Magnetic moments of Sr2Sn2VO6 (Cmce)

The starting structure is that of Tl2Ba2CuO6 (Cmce), with Cu replaced by V, Tl replaced by Sn, and Ba replaced by Sr.

VASP relaxed the atoms and the lattice in PBE+U, with PBE PAW potentials (O, V_pv, Sr_sv, Sn_d), a 520 eV cutoff, Gaussian smearing of 0.05 eV, U = 3.25 eV on V d and 4×4×4 k-points along the computed cell's own vectors. r2SCAN was run once at that geometry, with no U, from the same starting spins. The spins are collinear and spin–orbit coupling is left out, so no moment has an orbital part. An atom's moment is the part within a sphere round it, so the atoms' moments needn't add up to the cell's. In a test, such moments on V to Ni lay typically 0.2 to 0.4 μB from measured ordered moments. In a test, a search of spin orders like the one below ended with antiparallel spins for three in four known antiferromagnets, and with parallel ones for seven in eight ferromagnets.

Computing times, on virtual CPUs of a shared Intel Xeon server
Method | k-points | Work | Runs | Total CPU time
PBE+U (VASP) | 4×4×4 | 1 cell of 22 atoms, relaxed | 5 | 3.7 h
r2SCAN (VASP) | 4×4×4 | 1 cell of 22 atoms, fixed geometry | 1 | 2 h
A total includes any relaxation, mostly from another method's geometry, and further runs for band edges, spin states, other properties or references, whose cells and meshes can differ.

A machine-learned potential finds that the relaxed structure, once disturbed, distorts and gains about 57 meV per atom or more. The atoms moved far, or the cell changed much in shape, as it relaxed. So its bonds may not be those of the starting structure. The PBE+U formation energy is against the pure elements, each relaxed by the same method but with no U on V. It includes the fitted corrections of Wang et al. (2021) that the Materials Project uses: −0.687 eV for each O and −1.700 eV for each V. In a test on known compounds, such values lay typically 0.05 eV per atom from measured enthalpies, and over 0.18 in one case of ten. It doesn't show whether the crystal is stable against other compounds.

The crystal is orthorhombic (Cmce). Its 22-atom cell in extended XYZ format, in Å:
22
Lattice="5.2702 0 0 0 0 5.6424 2.6351 -11.9695 0" pbc="T T T"
O 2.635 -7.772 3.42
O 5.27 -4.198 2.222
O 2.635 -4.198 0.599
O 5.27 -7.772 5.043
O 2.635 -2.051 2.931
O 5.27 -9.918 2.712
O 2.635 -9.918 0.109
O 5.27 -2.051 5.533
O 3.953 -0.068 1.411
O 6.588 -11.902 4.232
O 1.318 -0.068 1.411
O 3.953 -11.902 4.232
V 2.635 0 2.821
V 0 0 0
Sr 5.27 -1.894 2.859
Sr 2.635 -10.075 2.784
Sr 5.27 -10.075 0.038
Sr 2.635 -1.894 5.605
Sn 2.635 -4.379 2.636
Sn 5.27 -7.591 3.006
Sn 2.635 -7.591 5.457
Sn 5.27 -4.379 0.185

Spin moments in μB, in the same order of atoms:
PBE+U: 0.00 0.00 0.00 0.00 0.00 0.00 0.00 0.00 0.00 0.00 0.00 0.00 0.97 −0.97 0.00 0.00 0.00 0.00 0.00 0.00 0.00 0.00
r2SCAN: 0.00 0.00 0.00 0.00 0.00 0.00 0.00 0.00 0.00 0.00 0.00 0.00 −0.86 0.86 0.00 0.00 0.00 0.00 0.00 0.00 0.00 0.00

Property | Method and value
Net spin moment of the 22-atom cell | PBE+U gives 0.00 μB, r2SCAN gives 0.01 μB
Formation energy | PBE+U gives −2.399 eV/atom
Volume | PBE+U gives 16.18 Å³ per atom

In PBE+U the state given has antiparallel spins that cancel, and a gap at the computed k-points. Its spins started with sizes of 3 μB on V. The crystal was first relaxed from a start with parallel spins, and one other pattern of signs was then tried at that geometry. That lay 10 meV per atom of V below the first state, so it was relaxed in its turn and is the one given. The first had parallel spins, with a net moment of 2.05 μB for this cell. So small a difference leaves the true order open. The relaxation kept the symmetry of the atoms and their starting spins. Any distortions of under 0.02 Å were then averaged out.